Relaxed structures: CdS

The crystal structure of CdS was changed from zinc blende to Pmmn, P3m1 or rocksalt. The composition was held, and the atoms and the lattice relaxed within each structure's symmetry.

CdS (Fm-3m), started as Pmmn, relaxed in PBE+D3(BJ) (Quantum ESPRESSO):
{"group": "Fm-3m", "cell": {"a": 5.429}, "sites": [["Cd", "4a", 0, 0, 0], ["S", "4b", 0, 0, 0.5]]}
